Relaxed structures: Mg2AsP7

In Mg2AsP7, every Mg atom was replaced by Be, Ca or Ba. Each began in the structure of Mg2AsP7, and the atoms and the lattice relaxed within its symmetry.

Mg2AsP7 (P1), relaxed in PBEsol (our DFT code):
10
Lattice="5.1632 -0.0014 -0.0002 -0.0069 5.1026 -0.0014 -1.1389 0.0306 7.5057" pbc="T T T"
P 1.954 1.942 0.706
P 3.61 1.075 1.842
As 0.942 3.622 1.909
P 2.703 4.585 3.041
Mg 4.565 2.539 3.8
P 1.361 0.575 4.496
P 2.991 1.524 5.601
P 0.441 4.06 5.655
P 2.089 3.141 6.767
Mg 4.027 0.059 7.456

Mg2AsP7 (P1), relaxed in TM (VASP):
10
Lattice="5.1659 -0.0001 -0.0007 -0.0057 5.0934 -0.0001 -1.1402 0.0321 7.4527" pbc="T T T"
P 1.951 1.933 0.69
P 3.604 1.073 1.826
As 0.955 3.615 1.901
P 2.713 4.575 3.032
Mg 4.569 2.537 3.772
P 1.355 0.58 4.456
P 2.985 1.525 5.556
P 0.448 4.055 5.62
P 2.094 3.142 6.727
Mg 4.026 0.061 7.405

Mg2AsP7 (P1), relaxed in AM05 (SIESTA):
10
Lattice="5.1894 -0.0006 0.0012 -0.0062 5.1418 0.0006 -1.1427 0.0337 7.5457" pbc="T T T"
P 1.965 1.956 0.707
P 3.628 1.087 1.854
As 0.948 3.652 1.92
P 2.722 4.627 3.063
Mg 4.589 2.561 3.825
P 1.366 0.579 4.521
P 3.005 1.535 5.632
P 0.446 4.092 5.688
P 2.104 3.164 6.803
Mg 4.051 0.065 7.498

Be2AsP7 (P1), relaxed in r2SCAN (VASP):
10
Lattice="5.2429 0.0165 -0.5495 0.0112 4.7354 -0.0023 -1.9636 0.0226 7.3641" pbc="T T T"
P 2.043 1.708 0.422
As 0.64 3.414 1.232
P 3.502 1.049 1.92
P 2.277 4.146 2.722
Be 3.458 2.535 3.595
P 0.914 0.502 4.06
P -0.177 3.729 5.224
P 2.517 1.385 5.264
P 1.413 2.864 6.461
Be -1.122 0.183 6.845

Be2AsP7 (P1), relaxed in TM (VASP):
10
Lattice="5.2197 0.0137 -0.5091 0.0089 4.6427 -0.003 -1.9126 0.0219 7.2205" pbc="T T T"
P 2.039 1.65 0.416
As 0.605 3.314 1.254
P 3.551 0.995 1.868
P 2.285 4.039 2.696
Be 3.481 2.451 3.541
P 0.936 0.566 3.975
P -0.173 3.66 5.094
P 2.555 1.367 5.215
P 1.435 2.888 6.367
Be -1.095 0.15 6.725

Ca2AsP7 (P1), relaxed in r2SCAN (VASP):
10
Lattice="5.7529 -0.0031 0.0474 -0.0092 5.2728 0.0084 -1.2018 0.0467 7.7838" pbc="T T T"
P 2.237 2.083 0.779
P 3.837 1.098 1.907
As 1.287 3.726 2.045
P 2.98 4.828 3.171
Ca 5.119 2.63 3.993
P 1.609 0.533 4.711
P 3.174 1.599 5.804
P 0.743 4.224 5.923
P 2.333 3.177 7.018
Ca 4.546 0.068 7.783

Ca2AsP7 (P1), relaxed in TM (VASP):
10
Lattice="5.7545 -0.0029 0.0485 -0.0091 5.1942 0.0094 -1.2 0.0475 7.7212" pbc="T T T"
P 2.221 2.032 0.751
P 3.844 1.089 1.877
As 1.296 3.675 2.047
P 3.004 4.745 3.173
Ca 5.118 2.595 3.963
P 1.59 0.545 4.65
P 3.173 1.572 5.749
P 0.742 4.156 5.886
P 2.349 3.151 6.984
Ca 4.549 0.059 7.72

Ba2AsP7 (P1), relaxed in TM (VASP):
10
Lattice="6.471 -0.0273 0.26 -0.0316 4.7997 0.0147 -1.0758 0.0539 8.0409" pbc="T T T"
P 2.961 1.654 0.878
As 1.595 3.205 1.889
P 4.29 0.827 2.389
P 3 4.181 3.426
Ba 5.738 3.026 4.336
P 1.765 0.407 5.032
P 3.603 1.285 5.824
P 1.204 3.673 6.521
P 3.066 2.813 7.304
Ba -0.925 0.688 7.994
